Relaxed structures: NaClF2

Films of NaClF2 with (10-10) faces were cut to different thicknesses. Each has the bulk's composition, and bare surfaces. Indices refer to the conventional cell of the ordered crystal (R-3m). The in-plane lattice was held at the bulk's, and all atoms relaxed.

NaClF2 (R-3m), relaxed in PBEsol (our DFT code):
{"group": "R-3m", "cell": {"a": 3.729, "c": 17.06}, "sites": [["Cl", "3b", 0, 0, 0.5], ["F", "6c", 0, 0, 0.39], ["Na", "3a", 0, 0, 0]]}

NaClF2 (R-3m), relaxed in LDA (SIESTA):
{"group": "R-3m", "cell": {"a": 3.592, "c": 16.933}, "sites": [["Cl", "3b", 0, 0, 0.5], ["F", "6c", 0, 0, 0.3887], ["Na", "3a", 0, 0, 0]]}

The (10-10) surface of NaClF2 (R-3m), 5.4 Å film, relaxed in PBEsol (our DFT code):
20
Lattice="3.7294 0 0 0 17.0597 0 0 0 17.306" pbc="T T F"
F 1.865 12.116 5.598
Cl 1.865 13.968 6.28
Na 0 11.731 6.629
F 1.865 15.619 6.945
F 0 1.178 7.642
F 1.865 10.103 7.643
Na 1.865 5.697 7.792
Cl 0 2.898 7.95
F 0 4.925 8.341
Na 1.865 0 8.653
Cl 1.865 8.53 8.653
F 0 12.135 8.965
Cl 0 14.162 9.356
Na 1.865 11.363 9.514
F 1.865 6.957 9.663
F 0 15.882 9.664
F 1.865 1.441 10.361
Na 0 5.328 10.677
Cl 1.865 3.092 11.026
F 1.865 4.944 11.708

The (10-10) surface of NaClF2 (R-3m), 5.4 Å film, relaxed in LDA (SIESTA):
20
Lattice="3.5915 0 0 0 16.9335 0 0 0 17.306" pbc="T T F"
F 1.796 11.922 5.665
Cl 1.796 13.75 6.404
Na 0 11.495 6.725
F 1.796 15.396 7.113
F 0 1.101 7.674
Na 1.796 5.581 7.726
F 1.796 10.103 7.724
Cl 0 2.835 8.02
F 0 4.86 8.394
Na 1.796 0 8.653
Cl 1.796 8.467 8.653
F 0 12.074 8.912
Cl 0 14.098 9.286
F 1.796 6.83 9.582
Na 1.796 11.352 9.58
F 0 15.833 9.632
F 1.796 1.538 10.193
Na 0 5.439 10.581
Cl 1.796 3.184 10.902
F 1.796 5.011 11.641

The (10-10) surface of NaClF2 (R-3m), 6.5 Å film, relaxed in PBEsol (our DFT code):
24
Lattice="3.7294 0 0 0 17.0597 0 0 0 18.3825" pbc="T T F"
F 0 4.744 6.333
F 1.865 11.529 6.295
Cl 1.865 13.468 6.281
F 1.865 15.274 6.309
Cl 0 2.914 6.996
Na 1.865 5.367 7.158
Na 0 11.437 7.452
F 0 1.223 7.65
Na 1.865 16.778 7.849
F 1.865 10.233 8.817
Cl 1.865 8.423 8.913
F 1.865 6.467 9.055
F 0 16.28 9.327
Cl 0 14.323 9.469
F 0 12.513 9.566
Na 0 5.969 10.534
F 1.865 4.463 10.732
Na 1.865 11.309 10.931
Na 0 0.319 11.224
Cl 1.865 2.772 11.387
F 1.865 0.943 12.05
F 0 7.473 12.074
Cl 0 9.278 12.102
F 0 11.217 12.087

The (10-10) surface of NaClF2 (R-3m), 7.5 Å film, relaxed in PBEsol (our DFT code):
28
Lattice="3.7294 0 0 0 17.0597 0 0 0 19.459" pbc="T T F"
F 0 4.418 5.89
F 1.865 11.954 6.326
Na 1.865 5.216 6.477
Cl 1.865 13.908 6.581
F 1.865 15.669 6.881
Cl 0 2.843 7.081
Na 0 11.809 7.417
F 0 1.422 8.171
F 1.865 6.212 8.418
Cl 1.865 8.254 8.543
Na 1.865 17.031 8.624
F 1.865 10.012 8.657
Na 0 5.687 9.729
F 0 12.326 9.662
Cl 0 14.216 9.729
F 0 16.107 9.797
F 1.865 1.361 10.802
Na 1.865 11.402 10.835
Cl 1.865 3.119 10.916
F 1.865 5.161 11.041
F 0 9.951 11.288
Na 0 16.623 12.042
Cl 0 8.53 12.378
F 1.865 12.764 12.578
Cl 1.865 14.525 12.878
Na 1.865 6.157 12.982
F 1.865 16.479 13.133
F 0 6.955 13.569

The (10-10) surface of NaClF2 (R-3m), 8.6 Å film, relaxed in PBEsol (our DFT code):
32
Lattice="3.7294 0 0 0 17.0597 0 0 0 20.5355" pbc="T T F"
F 1.865 12.017 6.006
F 0 4.6 6.184
Cl 1.865 13.946 6.426
Na 1.865 5.297 6.896
F 1.865 15.673 6.867
Na 0 11.81 7.066
Cl 0 2.916 7.202
F 0 1.392 8.149
F 1.865 10.044 8.323
Cl 1.865 8.26 8.563
Na 1.865 17.052 8.598
F 1.865 6.303 8.861
F 0 12.289 9.323
Cl 0 14.213 9.566
F 0 16.039 9.764
Na 0 5.742 10.261
Na 1.865 11.317 10.274
F 1.865 1.021 10.771
Cl 1.865 2.847 10.969
F 1.865 4.77 11.213
F 0 10.757 11.675
Na 0 0.007 11.937
Cl 0 8.799 11.972
F 0 7.016 12.213
F 1.865 15.668 12.387
Cl 1.865 14.144 13.334
Na 1.865 5.25 13.469
Na 0 11.762 13.64
F 0 1.386 13.668
Cl 0 3.114 14.11
F 1.865 12.46 14.352
F 0 5.043 14.529

The (10-10) surface of NaClF2 (R-3m), 8.6 Å film, relaxed in LDA (SIESTA):
32
Lattice="3.5915 0 0 0 16.9335 0 0 0 20.5355" pbc="T T F"
F 1.796 11.742 6.166
F 0 4.554 6.35
Cl 1.796 13.637 6.678
Na 1.796 5.377 6.958
F 1.796 15.363 7.189
Na 0 11.464 7.282
Cl 0 2.921 7.466
F 1.796 10.078 8.424
F 0 1.424 8.47
Cl 1.796 8.265 8.654
Na 1.796 16.909 8.686
F 1.796 6.314 8.907
F 0 12.187 9.404
Cl 0 14.128 9.605
F 0 15.965 9.781
Na 0 5.604 10.191
Na 1.796 11.329 10.344
F 1.796 0.969 10.755
Cl 1.796 2.806 10.93
F 1.796 4.747 11.132
F 0 10.62 11.629
Na 0 0.025 11.849
Cl 0 8.669 11.882
F 0 6.856 12.111
F 1.796 15.51 12.066
Cl 1.796 14.013 13.07
F 0 1.571 13.347
Na 1.796 5.469 13.253
Na 0 11.556 13.577
Cl 0 3.297 13.857
F 1.796 12.379 14.186
F 0 5.191 14.369
